Relaxed structures: NaCO2

Films of NaCO2 with (001) faces were cut to different thicknesses. Each has the bulk's composition, and bare surfaces. The in-plane lattice was held at the bulk's, and all atoms relaxed.

NaCO2 (P21/c), relaxed in r2SCAN (VASP):
{"group": "P2_1/c", "cell": {"a": 3.419, "b": 5.244, "c": 10.318, "beta": 92.03}, "sites": [["C", "4e", 0.1138, 0.5427, 0.5639], ["Na", "4e", 0.3047, 0.5563, 0.8561], ["O", "4e", 0.1712, 0.1236, 0.1509], ["O", "4e", 0.224, 0.7282, 0.0702]]}

The (001) surface of NaCO2 (P21/c), 15.6 Å film, relaxed in r2SCAN (VASP):
24
Lattice="3.4187 0 0 0 5.2452 0 0 0 27.3019" pbc="T T F"
C 2.738 0.138 6.596
O 2.682 1.361 6.734
Na 0.985 2.845 7.266
O 2.692 4.444 7.418
O 0.762 2.036 9.49
Na 2.58 0.333 9.578
O 0.963 4.106 10.339
C 0.596 2.901 10.394
C 3.288 2.444 11.713
O 2.915 1.241 11.773
Na 1.312 5.003 12.547
O 3.127 3.309 12.617
O 0.993 0.687 14.684
Na 2.807 2.381 14.755
O 1.204 3.863 15.529
C 0.831 5.066 15.588
C 0.105 0.279 16.908
O 3.156 1.483 16.963
Na 1.54 2.955 17.724
O 3.357 4.659 17.812
O 1.428 1.822 19.884
Na 3.135 0.222 20.036
O 1.438 3.984 20.568
C 1.381 2.761 20.706

The (001) surface of NaCO2 (P21/c), 15.6 Å film, relaxed in PBEsol (VASP):
24
Lattice="3.4602 0 0 0 5.2638 0 0 0 27.3019" pbc="T T F"
C 2.684 0.168 6.516
O 2.635 1.396 6.624
Na 0.915 2.877 7.205
O 2.645 4.498 7.349
O 0.694 2.051 9.443
Na 2.565 0.324 9.546
O 0.957 4.104 10.336
C 0.565 2.902 10.371
O 2.913 1.234 11.737
C 3.31 2.434 11.693
Na 1.329 4.992 12.546
O 3.183 3.287 12.619
O 0.987 0.655 14.683
Na 2.841 2.361 14.756
O 1.256 3.866 15.565
C 0.859 5.065 15.609
C 0.145 0.27 16.931
O 3.212 1.472 16.966
Na 1.605 2.956 17.756
O 0.015 4.683 17.859
O 1.525 1.866 19.953
Na 3.254 0.245 20.097
O 1.535 4.028 20.678
C 1.486 2.8 20.786

The (001) surface of NaCO2 (P21/c), 20.8 Å film, relaxed in r2SCAN (VASP):
32
Lattice="3.4187 0 0 0 5.2452 0 0 0 32.508" pbc="T T F"
C 2.724 0.12 6.626
O 2.641 1.342 6.753
Na 0.936 2.824 7.287
O 2.645 4.428 7.447
O 0.731 2.006 9.511
Na 2.546 0.305 9.611
C 0.567 2.869 10.417
O 0.933 4.074 10.364
C 3.264 2.408 11.738
O 2.895 1.204 11.8
O 3.103 3.273 12.642
Na 1.297 4.955 12.573
O 0.995 0.647 14.697
Na 2.803 2.329 14.769
O 1.203 3.818 15.528
C 0.831 5.021 15.594
C 0.103 0.225 16.914
O 3.15 1.427 16.98
Na 1.55 2.916 17.739
O 3.358 4.598 17.811
Na 3.056 0.29 19.935
O 1.25 1.972 19.866
O 1.458 4.041 20.708
C 1.089 2.838 20.77
O 0.001 1.171 22.144
C 0.367 2.376 22.091
Na 1.807 4.94 22.897
O 0.203 3.239 22.997
O 1.708 0.817 25.061
Na 3.417 2.421 25.221
O 1.712 3.903 25.755
C 1.629 5.125 25.882

The (001) surface of NaCO2 (P21/c), 20.8 Å film, relaxed in PBEsol (VASP):
32
Lattice="3.4602 0 0 0 5.2638 0 0 0 32.508" pbc="T T F"
C 2.685 0.152 6.512
O 2.611 1.379 6.617
Na 0.89 2.86 7.196
O 2.618 4.481 7.342
O 0.658 2.031 9.432
Na 2.528 0.304 9.537
O 0.92 4.084 10.324
C 0.527 2.882 10.36
O 2.877 1.213 11.727
C 3.273 2.413 11.681
Na 1.293 4.97 12.534
O 3.145 3.267 12.607
O 0.96 0.629 14.672
Na 2.814 2.333 14.747
O 1.229 3.835 15.546
C 0.832 5.034 15.593
C 0.114 0.23 16.914
O 3.177 1.429 16.962
Na 1.592 2.931 17.761
O 3.446 4.635 17.836
O 1.261 1.997 19.901
Na 3.113 0.293 19.974
C 1.133 2.851 20.827
O 1.529 4.051 20.781
C 0.418 2.382 22.148
O 0.026 1.18 22.184
Na 1.878 4.959 22.971
O 0.288 3.233 23.076
O 1.788 0.783 25.166
Na 0.055 2.404 25.312
O 1.795 3.885 25.891
C 1.721 5.112 25.996
